Relaxed structures: MgZrRh

In MgZrRh, a fraction x of the Mg atoms was replaced by Zn. Every composition used one cell of 12 atoms with 4 of these sites, and the atoms and the lattice relaxed.

MgZrRh (P4/nmm), relaxed in vdW-DF3-opt1 (Quantum ESPRESSO):
{"group": "P4/nmm", "origin": 2, "cell": {"a": 3.265, "c": 10.062}, "sites": [["Mg", "2c", 0.25, 0.25, 0.9032], ["Rh", "2c", 0.25, 0.25, 0.2522], ["Zr", "2c", 0.25, 0.25, 0.602]]}

MgZrRh (P4/nmm), relaxed in r2SCAN+rVV10 (our DFT code):
{"group": "P4/nmm", "origin": 2, "cell": {"a": 3.268, "c": 10.114}, "sites": [["Mg", "2c", 0.25, 0.25, 0.9039], ["Rh", "2c", 0.25, 0.25, 0.251], ["Zr", "2c", 0.25, 0.25, 0.6029]]}

MgZrRh (P4/nmm), relaxed in HSE06 (our DFT code):
{"group": "P4/nmm", "origin": 2, "cell": {"a": 3.26, "c": 10.22}, "sites": [["Mg", "2c", 0.25, 0.25, 0.9014], ["Rh", "2c", 0.25, 0.25, 0.2519], ["Zr", "2c", 0.25, 0.25, 0.6027]]}

MgZrRh (P4/nmm), relaxed in HSEsol (our DFT code):
{"group": "P4/nmm", "origin": 2, "cell": {"a": 3.237, "c": 10.136}, "sites": [["Mg", "2c", 0.25, 0.25, 0.9012], ["Rh", "2c", 0.25, 0.25, 0.2528], ["Zr", "2c", 0.25, 0.25, 0.6024]]}

Mg3ZnZr4Rh4 (I4mm), relaxed in PBEsol (our DFT code):
{"group": "I4mm", "cell": {"a": 4.601, "c": 19.516}, "sites": [["Mg", "2a", 0, 0, 0.296], ["Mg", "4b", 0, 0.5, 0.2077], ["Rh", "2a", 0, 0, 0.1273], ["Rh", "2a", 0, 0, 0.626], ["Rh", "4b", 0, 0.5, 0.3714], ["Zn", "2a", 0, 0, 0.7956], ["Zr", "2a", 0, 0, 0.448], ["Zr", "2a", 0, 0, 0.9454], ["Zr", "4b", 0, 0.5, 0.0518]]}

Mg3ZnZr4Rh4 (I4mm), relaxed in r2SCAN+rVV10 (our DFT code):
{"group": "I4mm", "cell": {"a": 4.612, "c": 19.593}, "sites": [["Mg", "2a", 0, 0, 0.2954], ["Mg", "4b", 0, 0.5, 0.2084], ["Rh", "2a", 0, 0, 0.1291], ["Rh", "2a", 0, 0, 0.628], ["Rh", "4b", 0, 0.5, 0.3696], ["Zn", "2a", 0, 0, 0.7942], ["Zr", "2a", 0, 0, 0.4475], ["Zr", "2a", 0, 0, 0.9446], ["Zr", "4b", 0, 0.5, 0.0525]]}

Mg3ZnZr4Rh4 (I4mm), relaxed in HSE06 (our DFT code):
{"group": "I4mm", "cell": {"a": 4.602, "c": 19.859}, "sites": [["Mg", "2a", 0, 0, 0.2966], ["Mg", "4b", 0, 0.5, 0.2066], ["Rh", "2a", 0, 0, 0.1283], ["Rh", "2a", 0, 0, 0.6271], ["Rh", "4b", 0, 0.5, 0.3708], ["Zn", "2a", 0, 0, 0.7958], ["Zr", "2a", 0, 0, 0.4477], ["Zr", "2a", 0, 0, 0.945], ["Zr", "4b", 0, 0.5, 0.0523]]}

Mg3ZnZr4Rh4 (I4mm), relaxed in HSEsol (our DFT code):
{"group": "I4mm", "cell": {"a": 4.569, "c": 19.651}, "sites": [["Mg", "2a", 0, 0, 0.2964], ["Mg", "4b", 0, 0.5, 0.2069], ["Rh", "2a", 0, 0, 0.128], ["Rh", "2a", 0, 0, 0.627], ["Rh", "4b", 0, 0.5, 0.3708], ["Zn", "2a", 0, 0, 0.7958], ["Zr", "2a", 0, 0, 0.4477], ["Zr", "2a", 0, 0, 0.9451], ["Zr", "4b", 0, 0.5, 0.0523]]}

MgZnZr2Rh2 (Imma), relaxed in PBEsol (our DFT code):
{"group": "Imma", "cell": {"a": 4.59, "b": 4.598, "c": 18.976}, "sites": [["Mg", "4e", 0, 0.25, 0.5404], ["Rh", "4e", 0, 0.25, 0.3818], ["Rh", "4e", 0, 0.25, 0.8819], ["Zn", "4e", 0, 0.25, 0.0393], ["Zr", "4e", 0, 0.25, 0.1944], ["Zr", "4e", 0, 0.25, 0.6973]]}

MgZnZr2Rh2 (Imma), relaxed in vdW-DF3-opt1 (Quantum ESPRESSO):
{"group": "Imma", "cell": {"a": 4.602, "b": 4.613, "c": 18.952}, "sites": [["Mg", "4e", 0, 0.25, 0.5402], ["Rh", "4e", 0, 0.25, 0.3827], ["Rh", "4e", 0, 0.25, 0.8824], ["Zn", "4e", 0, 0.25, 0.0385], ["Zr", "4e", 0, 0.25, 0.1942], ["Zr", "4e", 0, 0.25, 0.6973]]}

MgZnZr2Rh2 (Imma), relaxed in r2SCAN+rVV10 (our DFT code):
{"group": "Imma", "cell": {"a": 4.6, "b": 4.607, "c": 19.102}, "sites": [["Mg", "4e", 0, 0.25, 0.5401], ["Rh", "4e", 0, 0.25, 0.3835], ["Rh", "4e", 0, 0.25, 0.8836], ["Zn", "4e", 0, 0.25, 0.0384], ["Zr", "4e", 0, 0.25, 0.1937], ["Zr", "4e", 0, 0.25, 0.6968]]}

MgZnZr2Rh2 (Imma), relaxed in HSE06 (our DFT code):
{"group": "Imma", "cell": {"a": 4.593, "b": 4.6, "c": 19.374}, "sites": [["Mg", "4e", 0, 0.25, 0.0416], ["Rh", "4e", 0, 0.25, 0.3821], ["Rh", "4e", 0, 0.25, 0.8825], ["Zn", "4e", 0, 0.25, 0.5402], ["Zr", "4e", 0, 0.25, 0.197], ["Zr", "4e", 0, 0.25, 0.6942]]}

MgZnZr2Rh2 (Imma), relaxed in HSEsol (our DFT code):
{"group": "Imma", "cell": {"a": 4.56, "b": 4.565, "c": 19.141}, "sites": [["Mg", "4e", 0, 0.25, 0.0412], ["Rh", "4e", 0, 0.25, 0.3825], ["Rh", "4e", 0, 0.25, 0.8824], ["Zn", "4e", 0, 0.25, 0.5397], ["Zr", "4e", 0, 0.25, 0.1969], ["Zr", "4e", 0, 0.25, 0.6941]]}

MgZnZr2Rh2 (Imma), relaxed in LDA (SIESTA):
{"group": "Imma", "cell": {"a": 4.563, "b": 4.564, "c": 18.719}, "sites": [["Mg", "4e", 0, 0.25, 0.2901], ["Rh", "4e", 0, 0.25, 0.1323], ["Rh", "4e", 0, 0.25, 0.6328], ["Zn", "4e", 0, 0.25, 0.7874], ["Zr", "4e", 0, 0.25, 0.4474], ["Zr", "4e", 0, 0.25, 0.944]]}

MgZn3Zr4Rh4 (I4mm), relaxed in PBEsol (our DFT code):
{"group": "I4mm", "cell": {"a": 4.592, "c": 18.564}, "sites": [["Mg", "2a", 0, 0, 0.214], ["Rh", "2a", 0, 0, 0.365], ["Rh", "2a", 0, 0, 0.8639], ["Rh", "4b", 0, 0.5, 0.1343], ["Zn", "2a", 0, 0, 0.7155], ["Zn", "4b", 0, 0.5, 0.2878], ["Zr", "2a", 0, 0, 0.0532], ["Zr", "2a", 0, 0, 0.5562], ["Zr", "4b", 0, 0.5, 0.444]]}

MgZn3Zr4Rh4 (I4mm), relaxed in r2SCAN+rVV10 (our DFT code):
{"group": "I4mm", "cell": {"a": 4.599, "c": 18.715}, "sites": [["Mg", "2a", 0, 0, 0.2141], ["Rh", "2a", 0, 0, 0.3635], ["Rh", "2a", 0, 0, 0.8626], ["Rh", "4b", 0, 0.5, 0.1359], ["Zn", "2a", 0, 0, 0.7158], ["Zn", "4b", 0, 0.5, 0.2873], ["Zr", "2a", 0, 0, 0.0537], ["Zr", "2a", 0, 0, 0.5568], ["Zr", "4b", 0, 0.5, 0.4435]]}

MgZn3Zr4Rh4 (I4mm), relaxed in HSE06 (our DFT code):
{"group": "I4mm", "cell": {"a": 4.598, "c": 18.95}, "sites": [["Mg", "2a", 0, 0, 0.2127], ["Rh", "2a", 0, 0, 0.3643], ["Rh", "2a", 0, 0, 0.864], ["Rh", "4b", 0, 0.5, 0.1348], ["Zn", "2a", 0, 0, 0.7145], ["Zn", "4b", 0, 0.5, 0.2886], ["Zr", "2a", 0, 0, 0.0535], ["Zr", "2a", 0, 0, 0.5566], ["Zr", "4b", 0, 0.5, 0.4438]]}

MgZn3Zr4Rh4 (I4mm), relaxed in HSEsol (our DFT code):
{"group": "I4mm", "cell": {"a": 4.561, "c": 18.735}, "sites": [["Mg", "2a", 0, 0, 0.2132], ["Rh", "2a", 0, 0, 0.3644], ["Rh", "2a", 0, 0, 0.8635], ["Rh", "4b", 0, 0.5, 0.135], ["Zn", "2a", 0, 0, 0.715], ["Zn", "4b", 0, 0.5, 0.2882], ["Zr", "2a", 0, 0, 0.0536], ["Zr", "2a", 0, 0, 0.5566], ["Zr", "4b", 0, 0.5, 0.4437]]}

ZnZrRh (P4/nmm), relaxed in r2SCAN (our DFT code):
{"group": "P4/nmm", "origin": 2, "cell": {"a": 3.261, "c": 9.247}, "sites": [["Rh", "2c", 0.25, 0.25, 0.7771], ["Zn", "2c", 0.25, 0.25, 0.0683], ["Zr", "2c", 0.25, 0.25, 0.3864]]}

ZnZrRh (P4/nmm), relaxed in PBEsol (our DFT code):
{"group": "P4/nmm", "origin": 2, "cell": {"a": 3.243, "c": 9.133}, "sites": [["Rh", "2c", 0.25, 0.25, 0.2257], ["Zn", "2c", 0.25, 0.25, 0.9315], ["Zr", "2c", 0.25, 0.25, 0.6125]]}

ZnZrRh (P4/nmm), relaxed in vdW-DF3-opt1 (Quantum ESPRESSO):
{"group": "P4/nmm", "origin": 2, "cell": {"a": 3.254, "c": 9.133}, "sites": [["Rh", "2c", 0.25, 0.25, 0.2257], ["Zn", "2c", 0.25, 0.25, 0.9317], ["Zr", "2c", 0.25, 0.25, 0.6123]]}

ZnZrRh (P4/nmm), relaxed in r2SCAN+rVV10 (our DFT code):
{"group": "P4/nmm", "origin": 2, "cell": {"a": 3.248, "c": 9.213}, "sites": [["Rh", "2c", 0.25, 0.25, 0.2229], ["Zn", "2c", 0.25, 0.25, 0.9318], ["Zr", "2c", 0.25, 0.25, 0.6135]]}

ZnZrRh (P4/nmm), relaxed in HSE06 (our DFT code):
{"group": "P4/nmm", "origin": 2, "cell": {"a": 3.25, "c": 9.323}, "sites": [["Rh", "2c", 0.25, 0.25, 0.225], ["Zn", "2c", 0.25, 0.25, 0.9299], ["Zr", "2c", 0.25, 0.25, 0.613]]}

ZnZrRh (P4/nmm), relaxed in HSEsol (our DFT code):
{"group": "P4/nmm", "origin": 2, "cell": {"a": 3.222, "c": 9.218}, "sites": [["Rh", "2c", 0.25, 0.25, 0.2247], ["Zn", "2c", 0.25, 0.25, 0.9306], ["Zr", "2c", 0.25, 0.25, 0.6132]]}

ZnZrRh (P4/nmm), relaxed in LDA (SIESTA):
{"group": "P4/nmm", "origin": 2, "cell": {"a": 3.208, "c": 9.072}, "sites": [["Rh", "2c", 0.25, 0.25, 0.2254], ["Zn", "2c", 0.25, 0.25, 0.9322], ["Zr", "2c", 0.25, 0.25, 0.6123]]}
